Relaxed structures: CrIr

In CrIr, every Cr atom was replaced by V, Mn or Hf. Each began in the structure of CrIr, and the atoms and the lattice relaxed within its symmetry.

CrIr (Pmma), relaxed in r2SCAN (our DFT code):
{"group": "Pmma", "cell": {"a": 4.182, "b": 2.671, "c": 4.588}, "sites": [["Cr", "2e", 0.25, 0, 0.8383], ["Ir", "2f", 0.25, 0.5, 0.3165]]}

CrIr (Pmma), relaxed in vdW-DF3-opt1 (Quantum ESPRESSO):
{"group": "Pmma", "cell": {"a": 4.18, "b": 2.668, "c": 4.584}, "sites": [["Cr", "2e", 0.25, 0, 0.8379], ["Ir", "2f", 0.25, 0.5, 0.3167]]}

CrIr (Pmma), relaxed in AM05 (VASP):
{"group": "Pmma", "cell": {"a": 4.16, "b": 2.653, "c": 4.552}, "sites": [["Cr", "2e", 0.25, 0, 0.8375], ["Ir", "2f", 0.25, 0.5, 0.3172]]}

CrIr (Pmma), relaxed in r2SCAN+SOC (our DFT code):
{"group": "Pmma", "cell": {"a": 4.179, "b": 2.67, "c": 4.589}, "sites": [["Cr", "2e", 0.25, 0, 0.8384], ["Ir", "2f", 0.25, 0.5, 0.3169]]}

CrIr (Pmma), relaxed in HSE06 (our DFT code):
{"group": "Pmma", "cell": {"a": 4.128, "b": 2.659, "c": 4.584}, "sites": [["Cr", "2e", 0.25, 0, 0.8429], ["Ir", "2f", 0.25, 0.5, 0.316]]}

VIr (Pmma), unstable to distortion according to a learned potential, relaxed in r2SCAN (our DFT code):
{"group": "Pmma", "cell": {"a": 4.316, "b": 2.733, "c": 4.633}, "sites": [["Ir", "2f", 0.25, 0.5, 0.3096], ["V", "2e", 0.25, 0, 0.814]]}

VIr (Pmma), unstable to distortion according to a learned potential, relaxed in PBEsol (our DFT code):
{"group": "Pmma", "cell": {"a": 4.289, "b": 2.72, "c": 4.615}, "sites": [["Ir", "2f", 0.25, 0.5, 0.3109], ["V", "2e", 0.25, 0, 0.8178]]}

VIr (Pmma), unstable to distortion according to a learned potential, relaxed in vdW-DF3-opt1 (Quantum ESPRESSO):
{"group": "Pmma", "cell": {"a": 4.298, "b": 2.728, "c": 4.632}, "sites": [["Ir", "2f", 0.25, 0.5, 0.3099], ["V", "2e", 0.25, 0, 0.8177]]}

VIr (Pmma), unstable to distortion according to a learned potential, relaxed in r2SCAN+SOC (our DFT code):
{"group": "Pmma", "cell": {"a": 4.316, "b": 2.729, "c": 4.635}, "sites": [["Ir", "2f", 0.25, 0.5, 0.3106], ["V", "2e", 0.25, 0, 0.8156]]}

VIr (Pmma), unstable to distortion according to a learned potential, relaxed in HSE06 (our DFT code):
{"group": "Pmma", "cell": {"a": 4.369, "b": 2.691, "c": 4.603}, "sites": [["Ir", "2f", 0.25, 0.5, 0.3104], ["V", "2e", 0.25, 0, 0.8076]]}

MnIr (Pmma), not the ground state, relaxed in r2SCAN (our DFT code) (doubtful):
{"group": "Pmma", "cell": {"a": 4.116, "b": 2.638, "c": 4.546}, "sites": [["Ir", "2f", 0.25, 0.5, 0.3194], ["Mn", "2e", 0.25, 0, 0.8441]]}

MnIr (Pmma), not the ground state, relaxed in PBEsol (our DFT code) (doubtful):
{"group": "Pmma", "cell": {"a": 4.107, "b": 2.629, "c": 4.522}, "sites": [["Ir", "2f", 0.25, 0.5, 0.3198], ["Mn", "2e", 0.25, 0, 0.8426]]}

MnIr (Pmma), not the ground state, relaxed in vdW-DF3-opt1 (Quantum ESPRESSO) (doubtful):
{"group": "Pmma", "cell": {"a": 4.115, "b": 2.637, "c": 4.539}, "sites": [["Ir", "2f", 0.25, 0.5, 0.3193], ["Mn", "2e", 0.25, 0, 0.8434]]}

MnIr (Pmma), not the ground state, relaxed in r2SCAN+SOC (our DFT code) (doubtful):
{"group": "Pmma", "cell": {"a": 4.117, "b": 2.636, "c": 4.546}, "sites": [["Ir", "2f", 0.25, 0.5, 0.3196], ["Mn", "2e", 0.25, 0, 0.844]]}

MnIr (Pmma), not the ground state, relaxed in HSE06 (our DFT code) (doubtful):
{"group": "Pmma", "cell": {"a": 4.079, "b": 2.613, "c": 4.545}, "sites": [["Ir", "2f", 0.25, 0.5, 0.3193], ["Mn", "2e", 0.25, 0, 0.8516]]}

HfIr (Pmma), unstable to distortion according to a learned potential, relaxed in r2SCAN (our DFT code):
{"group": "Pmma", "cell": {"a": 4.65, "b": 3.047, "c": 4.916}, "sites": [["Hf", "2e", 0.25, 0, 0.7691], ["Ir", "2f", 0.25, 0.5, 0.2932]]}

HfIr (Pmma), unstable to distortion according to a learned potential, relaxed in PBEsol (our DFT code):
{"group": "Pmma", "cell": {"a": 4.652, "b": 3.024, "c": 4.855}, "sites": [["Hf", "2e", 0.25, 0, 0.77], ["Ir", "2f", 0.25, 0.5, 0.2891]]}

HfIr (Pmma), unstable to distortion according to a learned potential, relaxed in vdW-DF3-opt1 (Quantum ESPRESSO):
{"group": "Pmma", "cell": {"a": 4.663, "b": 3.032, "c": 4.868}, "sites": [["Hf", "2e", 0.25, 0, 0.7695], ["Ir", "2f", 0.25, 0.5, 0.2882]]}

HfIr (Pmma), unstable to distortion according to a learned potential, relaxed in AM05 (VASP):
{"group": "Pmma", "cell": {"a": 4.638, "b": 3.017, "c": 4.835}, "sites": [["Hf", "2e", 0.25, 0, 0.7697], ["Ir", "2f", 0.25, 0.5, 0.2887]]}

HfIr (Pmma), unstable to distortion according to a learned potential, relaxed in r2SCAN+SOC (our DFT code):
{"group": "Pmma", "cell": {"a": 4.644, "b": 3.047, "c": 4.916}, "sites": [["Hf", "2e", 0.25, 0, 0.7695], ["Ir", "2f", 0.25, 0.5, 0.2947]]}

HfIr (Pmma), unstable to distortion according to a learned potential, relaxed in HSE06 (our DFT code):
{"group": "Pmma", "cell": {"a": 4.607, "b": 3.05, "c": 4.978}, "sites": [["Hf", "2e", 0.25, 0, 0.7681], ["Ir", "2f", 0.25, 0.5, 0.3008]]}

VIr (Pmma), held on the lattice of CrIr, relaxed in r2SCAN (our DFT code):
{"group": "Pmma", "cell": {"a": 4.182, "b": 2.671, "c": 4.588}, "sites": [["Ir", "2f", 0.25, 0.5, 0.3105], ["V", "2e", 0.25, 0, 0.8186]]}

VIr (Pmma), held on the lattice of CrIr, relaxed in PBEsol (our DFT code):
{"group": "Pmma", "cell": {"a": 4.171, "b": 2.659, "c": 4.565}, "sites": [["Ir", "2f", 0.25, 0.5, 0.3121], ["V", "2e", 0.25, 0, 0.8218]]}

VIr (Pmma), held on the lattice of CrIr, relaxed in vdW-DF3-opt1 (Quantum ESPRESSO):
{"group": "Pmma", "cell": {"a": 4.18, "b": 2.668, "c": 4.584}, "sites": [["Ir", "2f", 0.25, 0.5, 0.3113], ["V", "2e", 0.25, 0, 0.8218]]}

VIr (Pmma), held on the lattice of CrIr, relaxed in r2SCAN+SOC (our DFT code):
{"group": "Pmma", "cell": {"a": 4.179, "b": 2.67, "c": 4.589}, "sites": [["Ir", "2f", 0.25, 0.5, 0.3122], ["V", "2e", 0.25, 0, 0.8214]]}

VIr (Pmma), held on the lattice of CrIr, relaxed in HSE06 (our DFT code):
{"group": "Pmma", "cell": {"a": 4.128, "b": 2.659, "c": 4.584}, "sites": [["Ir", "2f", 0.25, 0.5, 0.3089], ["V", "2e", 0.25, 0, 0.8145]]}
